Crystal record: Au2GaBS4 (I-4)

This crystal was modelled from Cu2GaBS4 (I-4) by replacing Cu by Au.

Structure relaxed by r2SCAN in our DFT code. Also run on that structure: the hybrid HSE06 (VASP). Relaxed separately: PBEsol (our DFT code).

Computing times, on virtual CPUs of a shared AMD EPYC server
Method | k-points | One run
r2SCAN (our DFT code) | 6×6×6 | 60 s on 1 CPU
PBEsol (our DFT code) | 6×6×6 | 44 s on 1 CPU
mTASK (VASP) | 6×6×6 | not given
r2SCAN+D4 (our DFT code) | 6×6×6 | 44 s on 1 CPU
HISS (our DFT code) | 4×4×4 | 1.9 min on 1 CPU
HSE06 (VASP) | 4×4×4 | not given
RPA@r2SCAN (VASP) | n/a | not given
One run is the wall time to compute the 8-atom cell from scratch, at fixed geometry with those k-points, plus any analysis of its bands, orbitals and charges, which differs between methods. The RPA's time for a cell covers about twenty starts of its program, on the primitive cell and several k-meshes, which count as one run.

A machine-learned potential finds that this structure, once disturbed, distorts and gains at least 55 meV per atom. The formation energy's elemental references include the S8 molecule.

Property | r2SCAN | HSE06 | PBEsol
Band gap (eV) | 0.91 | 1.63 | 0.52
Formation energy (eV/atom) | −0.316 | n/a | −0.269
Volume per atom (Å³) | 18.49 | n/a | 18.07
Harmonic-mean electron mass (m_e) | 0.151 | n/a | 0.116
Harmonic-mean hole mass (m_e) | 0.75 | n/a | 0.67
Highest TO phonon at Γ (cm⁻¹) | 587 | n/a | 597

In r2SCAN the gap is indirect; the valence edge is mainly S p and Au d; the conduction edge is mainly Au s and S s. The hybrid HISS in our DFT code disagrees on the band gap, giving 2.10 eV.

At 0 K, r2SCAN finds it unstable, with imaginary vibration at the zone centre (down to 31i cm⁻¹). The RPA's numerical error is about 5 meV per atom in a crystal with a clear gap and 15 in one without, or at times three times that, so it doesn't resolve smaller differences. In RPA@r2SCAN (VASP), at the r2SCAN geometry, this crystal's formation energy from the elements is −0.361 eV/atom.

The crystal is tetragonal (I-4). Its primitive cell in POSCAR format:
Au2GaBS4
1.0
-2.7416 4.919 -2.7416
2.7416 4.919 2.7416
2.7416 -4.919 -2.7416
B S Au Ga
1 4 2 1
Direct
0.75 0.25 0.5
0.6425 0.1708 0.0891
0.8292 0.9183 0.4717
0.0817 0.5534 0.9109
0.4466 0.3575 0.5283
0 0 0
0.25 0.75 0.5
0.5 0.5 0

Ga has 4 S at 2.30 Å; B has 4 S at 1.94 Å; Au has 4 S at 2.48 to 2.54 Å.